Relaxed structures from a DFT study of H on As's site in InAs (F-43m)

They can include metastable forms and reference structures, such as a clean host or a free molecule. Learned potentials proposed many of the starting structures, and made any amorphous part.

A periodic cell (As26HIn27, charge +1, net moment 1 μB), relaxed in DD-RSH-CAM:
54
Lattice="9.1235 0 -9.1235 0 9.1235 -9.1235 9.1235 9.1235 0" pbc="T T T"
In 12.056 11.981 -18.16
In 15.231 15.223 -18.223
H 10.506 10.497 -17.627
As 16.816 16.812 -16.758
As 13.638 13.62 -16.747
In 9.138 6.119 -15.215
In 15.216 12.189 -15.202
In 12.269 9.159 -15.12
As 10.672 7.615 -13.681
As 16.738 13.719 -13.706
As 13.718 16.718 -13.72
As 7.584 10.608 -13.64
As 13.747 10.683 -13.617
As 10.709 13.719 -13.625
In 9.11 3.068 -12.179
In 6.094 6.092 -12.172
In 12.182 18.219 -12.206
In 9.163 9.118 -12.134
In 12.184 12.152 -12.103
As 16.721 10.674 -10.653
As 10.646 4.493 -10.587
As 7.623 7.589 -10.648
As 13.685 7.593 -10.618
As 4.538 10.587 -10.618
As 10.646 10.644 -10.61
As 7.605 13.679 -10.622
As 13.697 13.713 -10.632
As 10.668 16.735 -10.647
In 9.15 6.088 -9.124
In 6.121 9.112 -9.119
In 12.162 9.114 -9.104
In 15.178 12.148 -9.127
In 9.12 12.162 -9.095
In 12.15 15.201 -9.115
As 7.588 4.565 -7.629
As 4.546 7.622 -7.615
As 10.638 7.602 -7.586
As 7.599 10.64 -7.585
As 13.668 10.649 -7.596
As 10.64 13.689 -7.593
In 6.058 6.1 -6.064
In 12.189 6.086 -6.108
In 9.129 9.135 -6.068
In 15.217 9.131 -6.122
In 12.146 12.163 -6.072
In 8.945 3.264 -5.839
As 4.551 4.552 -4.558
As 7.604 7.596 -4.562
As 10.64 10.645 -4.546
In 6.041 3.064 -2.99
In 3.055 6.054 -2.998
In 9.106 6.109 -3.004
In 6.11 9.094 -3.002
In 0.106 0.136 -0.055

A periodic cell (As26HIn27), relaxed in DD-RSH-CAM:
54
Lattice="9.1235 0 -9.1235 0 9.1235 -9.1235 9.1235 9.1235 0" pbc="T T T"
H 9.822 10.451 -17.347
As 16.741 16.737 -16.756
As 13.72 13.684 -16.668
In 9.581 11.73 -15.285
In 9.141 6.122 -15.204
In 11.868 9.565 -15.216
In 12.15 15.195 -15.153
In 15.218 18.225 -15.201
As 10.651 7.673 -13.706
As 7.694 10.587 -13.722
As 13.684 10.668 -13.651
As 10.643 13.622 -13.691
As 16.739 13.729 -13.678
As 13.705 16.709 -13.661
In 9.128 15.181 -12.185
In 6.089 6.081 -12.107
In 9.102 9.063 -12.088
In 12.225 12.228 -12.103
As 16.61 10.637 -10.756
As 10.6 4.544 -10.677
As 4.613 10.582 -10.684
As 10.664 10.643 -10.651
As 7.611 13.66 -10.652
As 13.666 7.562 -10.646
As 10.608 16.738 -10.634
As 7.601 7.554 -10.532
As 13.71 13.728 -10.534
In 18.149 9.195 -9.224
In 6.163 3.065 -9.076
In 3.056 6.178 -9.063
In 12.177 9.127 -9.124
In 9.158 12.164 -9.123
In 6.107 15.204 -9.132
In 9.113 5.996 -9.023
In 6.062 9.093 -9.031
As 10.672 7.578 -7.604
As 7.626 10.649 -7.597
As 13.718 10.632 -7.61
As 10.651 13.71 -7.603
As 4.425 7.764 -7.463
As 7.791 4.358 -7.445
In 6.087 6.056 -6.137
In 9.135 9.096 -6.098
In 12.172 12.154 -6.12
In 6.126 12.139 -6.03
As 4.565 4.543 -4.59
As 7.605 7.563 -4.599
As 10.651 10.633 -4.592
In 6.152 3.036 -3.121
In 3.032 6.096 -3.098
In 6.03 9.051 -3.104
In 12.13 9.097 -3.058
In 9.093 12.118 -3.083
In 3.27 3.229 -0.206

A periodic cell (As26HIn27, charge -2), relaxed in DD-RSH-CAM:
54
Lattice="9.1235 0 -9.1235 0 9.1235 -9.1235 9.1235 9.1235 0" pbc="T T T"
In 9.508 9.471 -18.172
In 15.2 15.235 -18.178
As 13.49 13.615 -16.902
As 16.845 16.863 -16.859
H 10.75 9.404 -16.527
In 9.614 12.113 -15.452
In 6.2 9.166 -15.254
In 15.058 12.22 -15.306
In 12.002 9.114 -15.23
In 12.215 15.219 -15.233
In 18.197 15.27 -15.25
As 13.578 10.64 -13.771
As 7.764 10.754 -13.816
As 16.654 13.689 -13.783
As 10.641 13.782 -13.669
As 13.73 16.802 -13.747
As 10.638 7.516 -13.613
In 9.107 9.139 -12.207
In 15.148 9.204 -12.209
In 12.149 12.208 -12.196
In 18.158 12.201 -12.194
In 15.189 15.225 -12.213
In 3.083 9.14 -12.149
In 6.09 12.127 -12.132
As 7.537 7.667 -10.669
As 16.744 10.587 -10.667
As 10.638 10.659 -10.661
As 13.711 13.682 -10.656
As 10.582 4.54 -10.63
As 13.702 7.616 -10.649
As 7.583 13.704 -10.627
As 10.664 16.752 -10.647
As 4.39 10.748 -10.499
In 6.16 3.05 -9.158
In 9.061 6.116 -9.164
In 3.072 6.109 -9.146
In 12.167 9.139 -9.129
In 5.991 9.159 -9.126
In 9.12 12.178 -9.118
In 11.477 2.778 -8.802
As 7.702 4.502 -7.568
As 10.624 7.614 -7.619
As 7.559 10.666 -7.609
As 13.715 10.668 -7.624
As 10.647 13.714 -7.609
As 4.568 7.59 -7.548
In 6.132 6.039 -6.086
In 9.112 9.152 -6.09
In 12.157 12.163 -6.095
As 4.579 4.53 -4.55
As 7.576 7.632 -4.561
As 10.632 10.662 -4.549
In 3.061 6.026 -2.971
In 9.103 6.145 -3.003

A periodic cell (As26HIn27, charge -4), relaxed in DD-RSH-CAM:
54
Lattice="9.1235 0 -9.1235 0 9.1235 -9.1235 9.1235 9.1235 0" pbc="T T T"
In 15.181 15.236 -18.182
In 9.479 9.502 -17.699
As 13.626 13.654 -16.721
As 16.734 16.756 -16.723
In 9.639 11.807 -15.692
In 11.625 9.44 -15.531
In 15.084 12.095 -15.152
In 9.036 6.093 -15.131
In 6.11 9.1 -15.139
In 12.089 15.137 -15.144
As 13.49 10.505 -13.787
As 7.746 10.719 -13.836
As 10.629 7.6 -13.671
As 10.468 13.629 -13.74
As 13.643 16.696 -13.662
As 16.671 13.596 -13.645
In 12.115 12.178 -12.265
In 9.047 9.096 -12.198
In 12.105 6.088 -12.126
In 3.043 9.114 -12.089
In 15.173 9.292 -12.149
In 18.174 12.09 -12.056
In 15.154 15.152 -12.123
In 9.209 15.304 -12.114
As 10.6 10.642 -10.662
As 4.658 10.731 -10.749
As 10.626 4.508 -10.584
As 7.568 7.57 -10.611
As 13.679 7.622 -10.644
As 13.63 13.613 -10.61
As 7.603 13.753 -10.638
As 16.807 10.501 -10.468
As 10.576 16.874 -10.502
In 6.167 3.055 -9.096
In 9.055 6.011 -9.056
In 3.053 6.158 -9.131
In 6 9.112 -9.129
In 12.148 9.142 -9.115
In 3.004 12.047 -9.08
In 9.105 12.192 -9.115
H 2.533 10.434 -8.392
As 10.619 7.594 -7.589
As 7.563 10.646 -7.6
As 13.693 10.644 -7.572
As 10.618 13.731 -7.581
As 4.449 7.723 -7.525
As 7.653 4.492 -7.445
In 3.03 3.067 -6.068
In 6.058 6.157 -6.146
In 9.083 9.12 -6.047
As 4.559 4.615 -4.561
As 7.551 7.633 -4.501
As 10.633 10.646 -4.529
In 6.218 3.076 -3.167

A periodic cell (As26HIn27, charge -3, net moment 1 μB), relaxed in DD-RSH-CAM:
54
Lattice="9.1235 0 -9.1235 0 9.1235 -9.1235 9.1235 9.1235 0" pbc="T T T"
In 15.21 15.245 -18.196
In 9.397 9.556 -17.745
As 13.669 13.659 -16.73
As 16.746 16.769 -16.73
In 9.424 11.674 -15.473
In 11.655 9.558 -15.449
In 15.123 12.106 -15.152
In 12.082 15.101 -15.174
In 15.172 18.165 -15.164
In 9.049 6.105 -15.141
As 10.486 13.576 -13.754
As 10.639 7.631 -13.698
As 13.556 10.531 -13.745
As 7.647 10.592 -13.739
As 13.611 16.649 -13.661
As 16.687 13.622 -13.649
In 12.119 6.108 -12.159
In 15.196 9.232 -12.151
In 12.138 12.172 -12.237
In 9.068 9.04 -12.136
In 3.021 9.098 -12.111
In 18.188 12.102 -12.085
In 15.155 15.146 -12.12
In 9.218 15.289 -12.131
As 4.704 10.665 -10.793
As 10.608 10.635 -10.659
As 10.65 4.515 -10.618
As 7.57 7.52 -10.572
As 13.683 7.612 -10.643
As 13.618 13.641 -10.591
As 7.623 13.75 -10.645
As 16.781 10.533 -10.515
As 10.551 16.898 -10.495
In 3.156 12.099 -9.216
In 6.142 3.051 -9.108
In 3.033 6.187 -9.121
In 6.026 9.101 -9.107
In 12.15 9.133 -9.117
In 9.119 12.189 -9.117
In 9.094 5.976 -9.045
H 2.396 10.722 -8.359
As 10.628 7.582 -7.591
As 7.58 10.648 -7.602
As 13.69 10.637 -7.578
As 10.621 13.738 -7.585
As 7.671 4.446 -7.455
As 4.411 7.772 -7.512
In 6.057 6.163 -6.157
In 3.029 3.064 -6.083
In 9.1 9.12 -6.061
As 4.562 4.616 -4.583
As 7.577 7.614 -4.526
As 10.639 10.648 -4.542
In 6.208 3.107 -3.16

A periodic cell (As26HIn27, charge -1, net moment 1 μB), relaxed in DD-RSH-CAM:
54
Lattice="9.1235 0 -9.1235 0 9.1235 -9.1235 9.1235 9.1235 0" pbc="T T T"
H 10.592 9.411 -16.783
As 13.638 13.699 -16.725
As 16.704 16.696 -16.733
In 9.552 12.154 -15.594
In 11.967 9.185 -15.374
In 6.164 9.181 -15.194
In 15.141 12.163 -15.192
In 18.21 15.187 -15.183
In 12.222 15.282 -15.154
As 7.773 10.797 -13.861
As 13.612 10.566 -13.755
As 10.624 7.6 -13.695
As 16.702 13.647 -13.662
As 10.662 13.703 -13.724
As 13.734 16.828 -13.647
In 6.087 6.099 -12.158
In 12.174 6.107 -12.166
In 9.103 9.189 -12.239
In 6.075 12.137 -12.181
In 12.187 12.167 -12.217
In 9.131 3.055 -12.104
In 3.055 9.175 -12.097
In 15.225 9.2 -12.149
As 13.695 7.633 -10.653
As 7.557 7.716 -10.68
As 10.65 10.659 -10.671
As 13.72 13.647 -10.654
As 7.592 13.662 -10.658
As 10.652 16.683 -10.675
As 10.642 4.61 -10.606
As 16.825 10.59 -10.551
As 4.389 10.792 -10.487
In 9.071 6.172 -9.168
In 6.162 3.054 -9.108
In 5.998 9.19 -9.134
In 12.168 9.152 -9.121
In 9.126 12.159 -9.122
In 12.197 15.188 -9.149
In 0.146 9.082 -9
In 11.775 3.046 -8.754
As 7.667 4.592 -7.586
As 4.541 7.614 -7.603
As 10.652 7.619 -7.601
As 7.574 10.66 -7.598
As 13.717 10.662 -7.606
As 10.64 13.694 -7.607
In 6.089 6.103 -6.08
In 9.127 9.149 -6.085
In 12.16 12.163 -6.09
As 4.562 4.56 -4.567
As 7.597 7.632 -4.555
As 10.641 10.66 -4.538
In 9.108 6.067 -3.072
In 6.056 6.068 -0.019
